Relaxed structures: ZrVP

Films of ZrVP with (100) faces were cut to different thicknesses. Each has the bulk's composition, and bare surfaces. The in-plane lattice was held at the bulk's, and all atoms relaxed.

The (100) surface of ZrVP (Pnma), 6.6 Å film, relaxed in PBEsol (GPAW):
12
Lattice="3.4856 0 0 0 7.8269 0 0 0 19.4013" pbc="T T F"
P 0.871 2.934 6.617
V 2.614 4.383 7.316
Zr 2.614 1.311 7.753
Zr 0.871 6.432 8.385
V 0.871 3.444 9.007
P 0.871 1.063 9.702
P 2.614 4.976 9.7
V 2.614 7.358 10.394
Zr 2.614 2.518 11.017
Zr 0.871 5.225 11.648
V 0.871 0.47 12.085
P 2.614 6.848 12.784

The (100) surface of ZrVP (Pnma), 13.1 Å film, relaxed in PBEsol (GPAW):
24
Lattice="3.4856 0 0 0 7.8269 0 0 0 25.9634" pbc="T T F"
P 0.871 2.927 6.583
V 2.614 4.391 7.274
Zr 2.614 1.335 7.769
Zr 0.871 6.475 8.375
V 0.871 3.472 8.962
P 2.614 4.993 9.629
P 0.871 1.065 9.716
V 2.614 7.359 10.467
Zr 2.614 2.552 11.083
Zr 0.871 5.216 11.605
V 0.871 0.436 12.169
P 2.614 6.741 12.894
P 0.871 2.828 13.069
V 2.614 4.349 13.795
Zr 2.614 1.302 14.358
Zr 0.871 6.466 14.88
V 0.871 3.445 15.497
P 2.614 4.978 16.247
P 0.871 1.08 16.334
V 2.614 7.385 17.001
Zr 2.614 2.561 17.589
Zr 0.871 5.248 18.194
V 0.871 0.478 18.689
P 2.614 6.841 19.38
